Relaxed structures: WP

The crystal structure of WP was changed from WC type to rocksalt, zinc blende or NiAs type. The composition was held, and the atoms and the lattice relaxed within each structure's symmetry.

WP (F-43m), unstable to distortion according to a learned potential, relaxed in r2SCAN (VASP):
{"group": "F-43m", "cell": {"a": 5.393}, "sites": [["P", "4d", 0.25, 0.25, 0.75], ["W", "4a", 0, 0, 0]]}

WP (F-43m), unstable to distortion according to a learned potential, relaxed in PBE (Quantum ESPRESSO):
{"group": "F-43m", "cell": {"a": 5.421}, "sites": [["P", "4d", 0.25, 0.25, 0.75], ["W", "4a", 0, 0, 0]]}

WP (P63/mmc), relaxed in r2SCAN (VASP):
{"group": "P6_3/mmc", "cell": {"a": 3.223, "c": 6.426}, "sites": [["P", "2c", "1/3", "2/3", 0.25], ["W", "2a", 0, 0, 0]]}

WP (P63/mmc), relaxed in PBE (Quantum ESPRESSO):
{"group": "P6_3/mmc", "cell": {"a": 3.229, "c": 6.477}, "sites": [["P", "2c", "1/3", "2/3", 0.25], ["W", "2a", 0, 0, 0]]}
